Relaxed structures: Cu2ZnSnS4

In Cu2ZnSnS4, one Sn atom in 4 was replaced by Al, Ge or In. All runs used one cell of 32 atoms, in which the atoms and the lattice relaxed.

Cu2ZnSnS4 (P-42c), relaxed in r2SCAN+rVV10:
{"group": "P-42c", "cell": {"a": 5.392, "c": 10.771}, "sites": [["Cu", "2b", 0, 0.5, 0.75], ["Cu", "2e", 0, 0, 0], ["S", "8n", 0.2344, 0.2575, 0.6207], ["Sn", "2d", 0, 0.5, 0.25], ["Zn", "2f", 0.5, 0.5, 0]]}

Cu2ZnSnS4 (P-42c), relaxed in HSE06:
{"group": "P-42c", "cell": {"a": 5.454, "c": 10.873}, "sites": [["Cu", "2b", 0, 0.5, 0.75], ["Cu", "2e", 0, 0, 0], ["S", "8n", 0.2408, 0.254, 0.622], ["Sn", "2d", 0, 0.5, 0.25], ["Zn", "2f", 0.5, 0.5, 0]]}

Al substituting for Sn in Cu2ZnSnS4 (P-42c), 1 in 4, relaxed in r2SCAN:
{"group": "F222", "cell": {"a": 10.733, "b": 10.757, "c": 21.579}, "sites": [["Al", "4c", 0.25, 0.25, 0.25], ["Cu", "8g", 0, 0, 0.2505], ["Cu", "8h", 0.25, 0.25, 0.5017], ["Cu", "16k", 0.248, 0.0037, 0.3729], ["S", "16k", 0.1212, 0.1168, 0.8149], ["S", "16k", 0.128, 0.1249, 0.3097], ["S", "16k", 0.1317, 0.1281, 0.5662], ["S", "16k", 0.1341, 0.1292, 0.0645], ["Sn", "4a", 0, 0, 0], ["Sn", "4b", 0, 0, 0.5], ["Sn", "4d", 0.25, 0.25, 0.75], ["Zn", "16k", 0.005, 0.2474, 0.3724]]}

Al substituting for Sn in Cu2ZnSnS4 (P-42c), 1 in 4, relaxed in PBEsol:
{"group": "F222", "cell": {"a": 10.648, "b": 10.677, "c": 21.455}, "sites": [["Al", "4c", 0.25, 0.25, 0.25], ["Cu", "8g", 0, 0, 0.2503], ["Cu", "8h", 0.25, 0.25, 0.5017], ["Cu", "16k", 0.248, 0.0037, 0.373], ["S", "16k", 0.1203, 0.1147, 0.8153], ["S", "16k", 0.127, 0.1231, 0.31], ["S", "16k", 0.1338, 0.1289, 0.5666], ["S", "16k", 0.1361, 0.1302, 0.0649], ["Sn", "4a", 0, 0, 0], ["Sn", "4b", 0, 0, 0.5], ["Sn", "4d", 0.25, 0.25, 0.75], ["Zn", "16k", 0.0046, 0.2475, 0.3725]]}

Ge substituting for Sn in Cu2ZnSnS4 (P-42c), 1 in 4, relaxed in r2SCAN:
{"group": "F222", "cell": {"a": 10.765, "b": 10.786, "c": 21.497}, "sites": [["Cu", "8g", 0, 0, 0.2505], ["Cu", "8h", 0.25, 0.25, 0.5033], ["Cu", "16k", 0.2492, 0.0038, 0.3732], ["Ge", "4c", 0.25, 0.25, 0.25], ["S", "16k", 0.1212, 0.1173, 0.8147], ["S", "16k", 0.129, 0.1248, 0.3098], ["S", "16k", 0.1305, 0.1269, 0.5671], ["S", "16k", 0.1343, 0.1297, 0.0637], ["Sn", "4a", 0, 0, 0], ["Sn", "4b", 0, 0, 0.5], ["Sn", "4d", 0.25, 0.25, 0.75], ["Zn", "16k", 0.0042, 0.2496, 0.1266]]}

Ge substituting for Sn in Cu2ZnSnS4 (P-42c), 1 in 4, relaxed in PBEsol:
{"group": "F222", "cell": {"a": 10.691, "b": 10.704, "c": 21.365}, "sites": [["Cu", "8g", 0, 0, 0.2505], ["Cu", "8h", 0.25, 0.25, 0.5032], ["Cu", "16k", 0.2493, 0.0039, 0.3733], ["Ge", "4c", 0.25, 0.25, 0.25], ["S", "16k", 0.1203, 0.1154, 0.8151], ["S", "16k", 0.1279, 0.1227, 0.3103], ["S", "16k", 0.1326, 0.1277, 0.5675], ["S", "16k", 0.1362, 0.1307, 0.0641], ["Sn", "4a", 0, 0, 0], ["Sn", "4b", 0, 0, 0.5], ["Sn", "4d", 0.25, 0.25, 0.75], ["Zn", "16k", 0.004, 0.2497, 0.1265]]}

Ge substituting for Sn in Cu2ZnSnS4 (P-42c), 1 in 4, relaxed in HSE06:
{"group": "F222", "cell": {"a": 10.843, "b": 10.875, "c": 21.599}, "sites": [["Cu", "8g", 0, 0, 0.2502], ["Cu", "8h", 0.25, 0.25, 0.5032], ["Cu", "16k", 0.2494, 0.0035, 0.3733], ["Ge", "4c", 0.25, 0.25, 0.25], ["S", "16k", 0.1226, 0.1202, 0.8141], ["S", "16k", 0.1276, 0.1256, 0.5665], ["S", "16k", 0.1306, 0.1275, 0.3093], ["S", "16k", 0.1315, 0.128, 0.0632], ["Sn", "4a", 0, 0, 0], ["Sn", "4b", 0, 0, 0.5], ["Sn", "4d", 0.25, 0.25, 0.75], ["Zn", "16k", 0.0044, 0.2495, 0.1266]]}

In substituting for Sn in Cu2ZnSnS4 (P-42c), 1 in 4, relaxed in r2SCAN:
{"group": "F222", "cell": {"a": 10.784, "b": 10.811, "c": 21.757}, "sites": [["Cu", "8g", 0, 0, 0.2517], ["Cu", "8h", 0.25, 0.25, 0.0004], ["Cu", "16k", 0.2498, 0.0016, 0.125], ["In", "4b", 0, 0, 0.5], ["S", "16k", 0.1199, 0.1163, 0.1866], ["S", "16k", 0.1221, 0.1179, 0.6846], ["S", "16k", 0.1331, 0.1285, 0.9353], ["S", "16k", 0.134, 0.1303, 0.4346], ["Sn", "4a", 0, 0, 0], ["Sn", "4c", 0.25, 0.25, 0.25], ["Sn", "4d", 0.25, 0.25, 0.75], ["Zn", "16k", 0.0027, 0.2495, 0.3759]]}

In substituting for Sn in Cu2ZnSnS4 (P-42c), 1 in 4, relaxed in PBEsol:
{"group": "F222", "cell": {"a": 10.707, "b": 10.726, "c": 21.608}, "sites": [["Cu", "8g", 0, 0, 0.2516], ["Cu", "8h", 0.25, 0.25, 0.0001], ["Cu", "16k", 0.2494, 0.0015, 0.125], ["In", "4b", 0, 0, 0.5], ["S", "16k", 0.119, 0.1144, 0.1861], ["S", "16k", 0.1212, 0.1157, 0.6841], ["S", "16k", 0.1351, 0.1295, 0.9349], ["S", "16k", 0.1356, 0.1307, 0.4345], ["Sn", "4a", 0, 0, 0], ["Sn", "4c", 0.25, 0.25, 0.25], ["Sn", "4d", 0.25, 0.25, 0.75], ["Zn", "16k", 0.0025, 0.2495, 0.3758]]}

In substituting for Sn in Cu2ZnSnS4 (P-42c), 1 in 4, relaxed in r2SCAN+rVV10:
{"group": "F222", "cell": {"a": 10.735, "b": 10.763, "c": 21.673}, "sites": [["Cu", "8g", 0, 0, 0.2518], ["Cu", "8h", 0.25, 0.25, 0.0002], ["Cu", "16k", 0.2496, 0.0017, 0.1251], ["In", "4b", 0, 0, 0.5], ["S", "16k", 0.1196, 0.116, 0.1866], ["S", "16k", 0.122, 0.1176, 0.6845], ["S", "16k", 0.1334, 0.1287, 0.9352], ["S", "16k", 0.1344, 0.1304, 0.4346], ["Sn", "4a", 0, 0, 0], ["Sn", "4c", 0.25, 0.25, 0.25], ["Sn", "4d", 0.25, 0.25, 0.75], ["Zn", "16k", 0.0027, 0.2496, 0.3759]]}
